Relaxed structures: TaMn3Zn4

Biaxial strain was applied to TaMn3Zn4 in the (100) plane. Positive strain is tensile. Indices refer to the conventional cell of the ordered crystal (Cmmm). On the tetragonal axes of the simpler crystal in which Ta and Mn aren't told apart, (100) is of the type {001}. The atoms and the rest of the lattice relaxed, so that the only stress is the imposed one.

TaMn3Zn4 (Cmmm), spin-polarized, relaxed in PBEsol (GPAW):
{"group": "Cmmm", "cell": {"a": 7.228, "b": 10.93, "c": 2.724}, "sites": [["Mn", "2b", 0, 0.5, 0], ["Mn", "4i", 0, 0.2375, 0], ["Ta", "2a", 0, 0, 0], ["Zn", "8q", 0.2311, 0.3682, 0.5]]}

TaMn3Zn4 (Cmmm), -1.5% biaxial strain in the (100) plane, spin-polarized, relaxed in PBEsol (GPAW):
{"group": "Cmmm", "cell": {"a": 7.408, "b": 10.767, "c": 2.684}, "sites": [["Mn", "2b", 0, 0.5, 0], ["Mn", "4i", 0, 0.2393, 0], ["Ta", "2a", 0, 0, 0], ["Zn", "8q", 0.2327, 0.3688, 0.5]]}

TaMn3Zn4 (Cmmm), -0.75% biaxial strain in the (100) plane, spin-polarized, relaxed in PBEsol (GPAW):
{"group": "Cmmm", "cell": {"a": 7.318, "b": 10.849, "c": 2.704}, "sites": [["Mn", "2b", 0, 0.5, 0], ["Mn", "4i", 0, 0.2384, 0], ["Ta", "2a", 0, 0, 0], ["Zn", "8q", 0.2319, 0.3685, 0.5]]}

TaMn3Zn4 (Cmmm), +0.75% biaxial strain in the (100) plane, spin-polarized, relaxed in PBEsol (GPAW):
{"group": "Cmmm", "cell": {"a": 7.137, "b": 11.013, "c": 2.745}, "sites": [["Mn", "2b", 0, 0.5, 0], ["Mn", "4i", 0, 0.2365, 0], ["Ta", "2a", 0, 0, 0], ["Zn", "8q", 0.23, 0.3679, 0.5]]}

TaMn3Zn4 (Cmmm), +1.5% biaxial strain in the (100) plane, spin-polarized, relaxed in PBEsol (GPAW):
{"group": "Cmmm", "cell": {"a": 7.043, "b": 11.095, "c": 2.765}, "sites": [["Mn", "2b", 0, 0.5, 0], ["Mn", "4i", 0, 0.2354, 0], ["Ta", "2a", 0, 0, 0], ["Zn", "8q", 0.2288, 0.3677, 0.5]]}

TaMn3Zn4 (Cmmm), +1.5% biaxial strain in the (100) plane, other dimensions held, spin-polarized, relaxed in PBEsol (GPAW):
{"group": "Cmmm", "cell": {"a": 7.228, "b": 11.095, "c": 2.765}, "sites": [["Mn", "2b", 0, 0.5, 0], ["Mn", "4i", 0, 0.2364, 0], ["Ta", "2a", 0, 0, 0], ["Zn", "8q", 0.2306, 0.3681, 0.5]]}
